CaPtP6 (C2/m)

CaPtP6 was derived from SrPdP6 (C2/m) by replacing Pd by Pt, then replacing Sr by Ca.

Method
We optimised the atoms and lattice with plane-wave r2SCAN in VASP, keeping the symmetry. For comparison we relaxed it with PBEsol (VASP) and the machine-learned potential PET-OMat-S.

Computing times, on virtual CPUs of a shared Intel Xeon server
Method | k-points | One run
r2SCAN (VASP) | 5×5×5 | not given
r2SCAN (GPAW) | 5×5×5 | 7.2 min on 2 CPUs
PBEsol (VASP) | 5×5×5 | not given
MS2 (GPAW) | 5×5×5 | 6.5 min on 2 CPUs
TASK (GPAW) | 5×5×5 | 5.8 min on 2 CPUs
PET-OMat-S | n/a | under 1 s on 1 CPU
One run is the wall time to compute the 8-atom cell from scratch, at fixed geometry with those k-points, plus any analysis of its bands, orbitals and charges, which differs between methods.

Spin-orbit coupling is left out of the properties listed below, though the crystal holds Pt. The formation energy's elemental references include orthorhombic P.

Structure
data_CaPtP6
_symmetry_space_group_name_H-M 'C2/m'
_symmetry_Int_Tables_number 12
_cell_length_a 8.279
_cell_length_b 7.784
_cell_length_c 6.134
_cell_angle_alpha 90
_cell_angle_beta 122.54
_cell_angle_gamma 90
loop_
_atom_site_label
_atom_site_fract_x
_atom_site_fract_y
_atom_site_fract_z
P1 0.5203 0 0.1939
P2 0.2433 0.2985 0.3248
Ca1 0 0 0
Pt1 0 0 0.5

Properties
Property | Method and value
Band gap (eV) | r2SCAN gives 0.45, PBEsol gives 0.11
Formation energy (eV/atom) | r2SCAN gives −0.500, PBEsol gives −0.438, PET-OMat-S gives −0.437
Volume per atom (Å³) | r2SCAN gives 20.83, PBEsol gives 19.70, PET-OMat-S gives 21.38
Bulk modulus (GPa) | r2SCAN gives 52, PBEsol gives 50, PET-OMat-S gives 43
Harmonic-mean hole mass (m_e) | r2SCAN gives 0.43

In r2SCAN the gap is indirect; the valence edge is mainly P p. TASK in the program GPAW disagrees on the band gap, giving 0.81 eV.

Stability
At 0 K, PBEsol finds no imaginary vibration at the zone centre, though PET-OMat-S finds a vibration that is very soft or unstable.